Relaxed structures: CaNiSi3

Films of CaNiSi3 with (100) faces were cut to different thicknesses. Each has the bulk's composition, and bare surfaces. Indices refer to the conventional cell of the ordered crystal (I4mm). The in-plane lattice was held at the bulk's, and all atoms relaxed.

CaNiSi3 (I4mm), relaxed in PBEsol:
{"group": "I4mm", "cell": {"a": 4.047, "c": 9.604}, "sites": [["Ca", "2a", 0, 0, 0.9989], ["Ni", "2a", 0, 0, 0.643], ["Si", "2a", 0, 0, 0.4093], ["Si", "4b", 0, 0.5, 0.2515]]}

The (100) surface of CaNiSi3 (I4mm), 4.0 Å film, relaxed in r2SCAN:
10
Lattice="4.0596 0 0 0 9.6673 0 0 0 15.0235" pbc="T T F"
Si 0 2.373 6.4
Ca 2.03 4.826 6.4
Si 2.03 0.914 6.485
Si 0 7.242 6.57
Ni 2.03 8.288 6.632
Ni 0 3.454 8.392
Si 2.03 2.408 8.454
Si 0 5.748 8.538
Si 2.03 7.207 8.624
Ca 0 9.66 8.623

The (100) surface of CaNiSi3 (I4mm), 4.0 Å film, relaxed in PBEsol:
10
Lattice="4.0468 0 0 0 9.604 0 0 0 15.0235" pbc="T T F"
Si 0 2.359 6.387
Ca 2.023 4.805 6.428
Si 2.023 0.895 6.468
Si 0 7.2 6.574
Ni 2.023 8.23 6.642
Si 2.023 2.398 8.45
Ni 0 3.428 8.381
Ca 0 0.003 8.595
Si 0 5.697 8.555
Si 2.023 7.161 8.636

The (100) surface of CaNiSi3 (I4mm), 6.1 Å film, relaxed in r2SCAN:
15
Lattice="4.0596 0 0 0 9.6673 0 0 0 17.047" pbc="T T F"
Si 2.03 0.936 6.431
Si 0 2.382 6.452
Ca 2.03 4.816 6.5
Si 0 7.296 6.585
Ni 2.03 8.3 6.612
Ca 0 0.014 8.524
Si 2.03 2.327 8.524
Ni 0 3.418 8.524
Si 0 5.697 8.524
Si 2.03 7.182 8.524
Ni 2.03 8.3 10.436
Ca 2.03 4.816 10.547
Si 0 7.296 10.462
Si 2.03 0.936 10.616
Si 0 2.382 10.595

The (100) surface of CaNiSi3 (I4mm), 6.1 Å film, relaxed in PBEsol:
15
Lattice="4.0468 0 0 0 9.604 0 0 0 17.047" pbc="T T F"
Si 2.023 0.917 6.429
Si 0 2.371 6.455
Ca 2.023 4.785 6.529
Si 0 7.256 6.583
Ni 2.023 8.243 6.602
Ca 0 0.021 8.524
Si 2.023 2.308 8.524
Ni 0 3.392 8.524
Si 0 5.653 8.524
Si 2.023 7.145 8.524
Ni 2.023 8.243 10.445
Ca 2.023 4.785 10.518
Si 0 7.256 10.464
Si 2.023 0.917 10.618
Si 0 2.371 10.592

The (100) surface of CaNiSi3 (I4mm), 8.1 Å film, relaxed in r2SCAN:
20
Lattice="4.0596 0 0 0 9.6673 0 0 0 19.0705" pbc="T T F"
Si 2.03 0.93 6.41
Si 0 2.363 6.466
Ca 2.03 4.834 6.503
Si 0 7.264 6.618
Ni 2.03 8.321 6.627
Ca 0 0.01 8.539
Si 2.03 2.365 8.488
Ni 0 3.434 8.512
Si 0 5.711 8.534
Si 2.03 7.22 8.533
Si 2.03 0.877 10.537
Si 0 2.386 10.537
Ca 2.03 4.844 10.531
Si 0 7.198 10.582
Ni 2.03 8.268 10.559
Ni 0 3.487 12.443
Si 2.03 2.431 12.452
Ca 0 0.001 12.567
Si 2.03 7.197 12.605
Si 0 5.764 12.661

The (100) surface of CaNiSi3 (I4mm), 8.1 Å film, relaxed in PBEsol:
20
Lattice="4.0468 0 0 0 9.604 0 0 0 19.0705" pbc="T T F"
Si 2.023 0.914 6.417
Si 0 2.351 6.469
Ca 2.023 4.806 6.537
Si 0 7.224 6.614
Ni 2.023 8.263 6.624
Ca 0 0.016 8.544
Si 2.023 2.35 8.494
Ni 0 3.41 8.513
Si 0 5.666 8.537
Si 2.023 7.175 8.537
Si 2.023 0.864 10.534
Si 0 2.373 10.534
Ca 2.023 4.818 10.527
Si 0 7.152 10.577
Ni 2.023 8.212 10.557
Ni 0 3.461 12.446
Ca 0 0.004 12.534
Si 2.023 2.422 12.457
Si 2.023 7.153 12.602
Si 0 5.716 12.653
